IrPt2Al4 (C2/m)

This crystal was modelled from IrPt2Ge4 (C2/m) by replacing Ge by Al.

Structure relaxed by r2SCAN in the program VASP. Relaxed separately: PBEsol (VASP) and the machine-learned potential PET-OMAD-S.

Computing times, on virtual CPUs of a shared Intel Xeon server
Method | k-points | One run
r2SCAN (VASP) | 11×6×11 | not given
r2SCAN (GPAW) | 11×6×11 | 12 min on 8 CPUs
PBEsol (VASP) | 11×6×11 | not given
PET-OMAD-S | n/a | under 1 s on 1 CPU
One run is the wall time to compute the 7-atom cell from scratch, at fixed geometry with those k-points, plus any analysis of its bands, orbitals and charges, which differs between methods.

The cell's proportions changed by 29% as it relaxed. The density of states is a broadened average over interpolated bands, and can be 20% or more from the value at the Fermi level itself.

Method | Formation energy (eV/atom) | Volume per atom (Å³) | Bulk modulus (GPa) | Density of states at E_F (states/eV per atom)
r2SCAN | −0.752 | 15.52 | n/a | 0.31
PBEsol | −0.688 | 15.41 | n/a | 0.33
PET-OMAD-S | −0.672 | 15.38 | 136 | n/a

It has no band gap in r2SCAN.

At 0 K, PET-OMAD-S finds no imaginary vibration in a supercell of 14 atoms.

The crystal is monoclinic, C2/m (No. 12), with a = 13.344 Å, b = 2.936 Å, c = 6.273 Å, β = 117.8°. Its sites are Al 4i (0.0912, 0, 0.734), 4i (0.6275, 0, 0.350); Ir 2a (0, 0, 0); Pt 4i (0.2447, 0, 0.204).